Relaxed structures: ZrSn3Se8

In ZrSn3Se8, one Se atom in 16 (site 1 of 4) was replaced by S, Cl or I. All runs used one cell of 24 atoms, in which the atoms and the lattice relaxed.

ZrSn3Se8 (P-1), relaxed in rVV10:
{"group": "P-1", "cell": {"a": 3.901, "b": 6.842, "c": 12.613, "alpha": 104.74, "beta": 98.81, "gamma": 90.01}, "sites": [["Se", "2i", 0.0659, 0.3906, 0.1327], ["Se", "2i", 0.1836, 0.8527, 0.3663], ["Se", "2i", 0.3167, 0.6452, 0.6343], ["Se", "2i", 0.4346, 0.0936, 0.8682], ["Sn", "1e", 0.5, 0.5, 0], ["Sn", "2i", 0.2498, 0.2486, 0.4996], ["Zr", "1a", 0, 0, 0]]}

S substituting for Se (site 1 of 4) in ZrSn3Se8 (P-1), 1 in 16, relaxed in r2SCAN+rVV10:
24
Lattice="0.0012 7.6028 0.0004 -1.6895 3.8015 6.4127 11.2081 1.902 6.2158" pbc="T T T"
Se 1.245 1.896 1.399
Se 1.244 5.706 1.4
Sn -0.806 1.911 3.204
Se 3.941 3.807 3.244
Sn -0.807 5.693 3.205
Se 3.944 7.599 3.241
Sn 5.186 1.901 4.704
Se 0.359 3.801 4.705
Sn 5.2 5.703 4.708
Se 0.407 7.603 4.661
Se 6.434 3.797 6.187
Se 6.435 7.608 6.187
Zr 11.066 9.504 6.259
Se 3.097 5.703 6.435
Se 3.092 9.504 6.438
Sn 4.336 3.802 7.917
Sn 4.335 7.604 7.917
Se 9.112 5.704 7.981
S 9.256 9.506 8.053
Se 5.581 5.703 9.381
Se 5.591 9.504 9.374
Se 8.245 7.612 11.17
Se 8.247 11.398 11.169
Zr 9.498 9.504 12.607

S substituting for Se (site 1 of 4) in ZrSn3Se8 (P-1), 1 in 16, relaxed in rVV10:
24
Lattice="-0.002 7.7822 -0.0001 -1.736 3.8915 6.591 10.8497 1.942 6.2158" pbc="T T T"
Se 1.254 1.946 1.404
Se 1.256 5.836 1.399
Se 3.719 7.773 3.249
Sn -0.804 1.958 3.294
Se 3.716 3.897 3.255
Sn -0.797 5.824 3.292
Sn 4.994 1.944 4.742
Sn 5.014 5.836 4.751
Se 0.384 7.784 4.85
Se 0.344 3.89 4.902
Zr 10.801 5.83 6.194
Se 6.267 3.883 6.275
Se 6.264 7.788 6.276
Zr 10.688 9.724 6.266
Se 2.849 5.835 6.521
Se 2.84 9.728 6.523
Sn 4.113 3.89 8.05
Se 8.724 5.834 7.99
Sn 4.106 7.781 8.05
S 8.891 9.722 8.061
Se 5.387 5.838 9.546
Se 5.4 9.726 9.534
Se 7.837 7.783 11.332
Se 7.832 11.664 11.334

Cl substituting for Se (site 1 of 4) in ZrSn3Se8 (P-1), 1 in 16, relaxed in r2SCAN+rVV10:
24
Lattice="0.0002 7.6478 0.0001 -1.632 3.8239 6.4673 11.225 1.9119 6.3678" pbc="T T T"
Se 1.183 1.891 1.414
Se 1.182 5.758 1.414
Se 3.954 3.829 3.315
Se 3.952 7.641 3.315
Sn -0.689 2.008 3.355
Sn -0.69 5.641 3.354
Sn 5.2 1.91 4.775
Sn 5.212 5.736 4.777
Se 0.411 7.648 4.78
Se 0.494 3.825 4.893
Se 6.456 3.822 6.246
Se 6.462 7.648 6.244
Zr 11.133 9.56 6.348
Zr 11.103 5.737 6.362
Se 3.141 5.742 6.551
Se 3.137 9.552 6.553
Sn 4.387 3.824 8.017
Sn 4.397 7.647 8.02
Cl 9.23 9.561 8.036
Se 9.166 5.735 8.172
Se 5.637 5.734 9.482
Se 5.649 9.561 9.468
Se 8.321 7.652 11.332
Se 8.322 11.468 11.331

Cl substituting for Se (site 1 of 4) in ZrSn3Se8 (P-1), 1 in 16, relaxed in rVV10:
24
Lattice="0.0007 7.8173 0.0005 -1.6661 3.9088 6.6176 10.9967 1.9553 6.3982" pbc="T T T"
Se 1.209 1.934 1.399
Se 1.204 5.884 1.4
Se 3.793 3.918 3.329
Se 3.786 7.808 3.33
Sn -0.644 2.049 3.447
Sn -0.652 5.77 3.448
Sn 5.067 1.953 4.821
Sn 5.086 5.864 4.826
Se 0.431 7.817 4.964
Se 0.501 3.911 5.054
Se 6.355 3.908 6.333
Se 6.367 7.817 6.329
Zr 10.82 5.865 6.384
Zr 10.872 9.772 6.388
Se 2.96 5.877 6.641
Se 2.954 9.757 6.643
Sn 4.235 3.909 8.145
Cl 8.973 9.775 8.061
Se 8.918 5.862 8.241
Sn 4.257 7.817 8.15
Se 5.522 5.858 9.643
Se 5.54 9.776 9.619
Se 8.04 7.824 11.493
Se 8.045 11.723 11.49

I substituting for Se (site 1 of 4) in ZrSn3Se8 (P-1), 1 in 16, relaxed in r2SCAN+rVV10:
24
Lattice="0.0014 7.6562 0.0004 -1.6559 3.8281 6.5087 11.4162 1.9156 6.4173" pbc="T T T"
Se 1.244 1.893 1.461
Se 1.248 5.762 1.461
Se 4.008 3.818 3.322
Se 4.003 7.668 3.327
Sn -0.701 1.977 3.37
Sn -0.698 5.68 3.37
Sn 5.258 1.914 4.803
Se 0.586 3.827 4.842
Sn 5.215 5.743 4.796
Se 0.454 7.657 4.819
Se 6.488 3.849 6.267
Se 6.494 7.636 6.267
Zr -1.512 3.829 6.442
Zr 11.389 5.743 6.436
Se 3.173 5.748 6.607
Se 3.195 9.566 6.598
Sn 4.43 3.831 8.071
Sn 4.442 7.654 8.073
I 9.114 9.572 8.066
Se 9.416 5.745 8.244
Se 5.684 5.74 9.543
Se 5.659 9.572 9.556
Se 8.567 7.643 11.477
Se 8.567 11.501 11.479

I substituting for Se (site 1 of 4) in ZrSn3Se8 (P-1), 1 in 16, relaxed in rVV10:
24
Lattice="0.0026 7.8167 0.0006 -1.6975 3.9083 6.6556 11.1826 1.9579 6.4286" pbc="T T T"
Se 1.266 5.88 1.447
Se 1.253 1.933 1.451
Se 3.848 3.89 3.315
Se 3.838 7.839 3.326
Sn -0.688 2.009 3.459
Sn -0.673 5.808 3.457
Sn 5.137 1.955 4.84
Sn 5.063 5.865 4.824
Se 0.59 3.906 5
Se 0.466 7.819 5.001
Se 6.389 3.947 6.333
Se 6.4 7.78 6.331
Zr 11.097 5.864 6.434
Zr -1.567 3.91 6.581
Se 2.985 5.876 6.693
Se 3.022 9.762 6.676
I 8.851 9.774 8.103
Sn 4.285 3.913 8.188
Sn 4.309 7.816 8.192
Se 9.155 5.87 8.293
Se 5.578 5.859 9.693
Se 5.537 9.777 9.717
Se 8.266 7.807 11.613
Se 8.261 11.743 11.62
